Monoclinic Ti2Nb2In from first principles

The starting structure is a calculated one from the Alexandria database (agm005823610).

Method
Structure relaxed by r2SCAN in our DFT code. Also run on that structure: the hybrid HSE06 (our DFT code). Relaxed separately: PBEsol (our DFT code) and the machine-learned potential PET-OMAD-S.

Computing times, on virtual CPUs of a shared AMD EPYC server
Method | k-points | One run
r2SCAN (our DFT code) | 9×9×14 | 1.9 min on 1 CPU
r2SCAN (VASP) | 9×9×14 | not given
PBEsol (our DFT code) | 9×9×14 | 70 s on 1 CPU
r2SCAN (our DFT code, second run) | 9×9×14 | 71 s on 1 CPU
MS-B86bl (VASP) | 9×9×14 | not given
HSE06 (our DFT code) | 9×9×13 | 56 s on 12 CPUs
HSE12s (our DFT code) | 9×9×13 | 63 s on 12 CPUs
PET-OMAD-S | n/a | under 1 s on 1 CPU
One run is the wall time to compute the 5-atom cell from scratch, at fixed geometry with those k-points, plus any analysis of its bands, orbitals and charges, which differs between methods.

HSE06 tends to make a metal's bands too wide and its moments too large, so a GGA is often nearer to measurement. The density of states is a broadened average over interpolated bands, and can be 20% or more from the value at the Fermi level itself.

Structure
data_Ti2Nb2In
_symmetry_space_group_name_H-M 'C2/m'
_symmetry_Int_Tables_number 12
_cell_length_a 14.083
_cell_length_b 4.47
_cell_length_c 2.919
_cell_angle_alpha 90
_cell_angle_beta 94.28
_cell_angle_gamma 90
loop_
_atom_site_label
_atom_site_fract_x
_atom_site_fract_y
_atom_site_fract_z
Ti1 0.3935 0 0.5212
Nb1 0.7929 0 0.1481
In1 0 0 0

Properties
Property | r2SCAN | HSE06 | PBEsol | PET-OMAD-S
Formation energy (eV/atom) | −0.080 | n/a | −0.069 | −0.045
Volume per atom (Å³) | 18.33 | n/a | 17.81 | 17.86
Bulk modulus (GPa) | n/a | n/a | 129 | 115
Density of states at E_F (states/eV per atom) | 1.06 | 0.79 | 1.08 | n/a
Shear modulus (GPa) | n/a | n/a | 46 | 36
Debye temperature from elasticity (K) | n/a | n/a | 321 | 282
Highest phonon at Γ (cm⁻¹) | n/a | n/a | 222 | 214

It has no band gap in r2SCAN, and the states at the Fermi level are mainly Ti d and Nb d. It has none in HSE06 or HSE12s either.

Stability
At 0 K, PBEsol finds no imaginary vibration at the zone centre.